Relaxed structures: OsRuAs4

One point defect at a time was put into OsRuAs4: As vacancy (next to 1 As, 1 Os and 2 Ru); As vacancy (next to 1 As, 2 Os and 1 Ru). The perfect cell has 24 atoms. Its lattice was held, and the atoms relaxed.

A neutral As vacancy (next to 1 As, 1 Os and 2 Ru) in OsRuAs4 (P2/m), 24-atom cell, relaxed in PBE (GPAW):
23
Lattice="0.0063 -5.4785 -6.0596 0.0063 -5.4785 6.0596 -6.2397 -5.4783 0" pbc="T T T"
As -0.817 -7.299 -4.562
Os -3.109 -8.217 -4.54
As -5.395 -9.174 -4.433
Ru -0.031 -5.567 -3.133
As -2.268 -10.006 -3.029
As -3.936 -6.41 -3.026
Os -3.003 -8.174 -1.515
As -0.796 -7.244 -1.515
As -3.992 -11.899 0.008
As -2.268 -10.006 0
As -3.936 -6.41 -0.004
Ru -6.226 -5.497 -0.028
As -2.256 -4.554 0.029
Ru -0.031 -5.567 0.103
As -5.395 -9.174 1.403
Os -3.109 -8.217 1.51
As -0.817 -7.299 1.532
As -2.249 -10.032 3.001
As -3.998 -6.421 3.022
Ru -6.22 -10.976 3.058
As -5.399 -9.161 4.545
Os -3.082 -8.23 4.545
As -1.006 -7.057 4.545

A neutral As vacancy (next to 1 As, 2 Os and 1 Ru) in OsRuAs4 (P2/m), 24-atom cell, spin-polarized, relaxed in PBE (GPAW):
23
Lattice="0.0063 -5.4785 -6.0596 0.0063 -5.4785 6.0596 -6.2397 -5.4783 0" pbc="T T T"
Os -3.096 -8.213 -4.564
As -5.394 -9.18 -4.537
As -0.805 -7.287 -4.544
Ru -6.225 -10.957 -3.032
As -3.946 -6.387 -3.049
As -2.265 -10.004 -2.881
Os -3.151 -8.116 -1.603
As -5.376 -9.143 -1.537
As -0.863 -7.275 -1.519
As -4.129 -12.128 0
Ru -6.2 -10.952 0
As -3.946 -6.432 0
Ru -6.159 -5.509 0
As -2.27 -4.537 0
As -5.376 -9.143 1.537
As -0.863 -7.275 1.519
Os -3.151 -8.116 1.603
As -2.265 -10.004 2.881
Ru -6.225 -10.957 3.032
As -3.946 -6.387 3.049
As -5.394 -9.18 4.537
As -0.805 -7.287 4.544
Os -3.096 -8.213 4.564
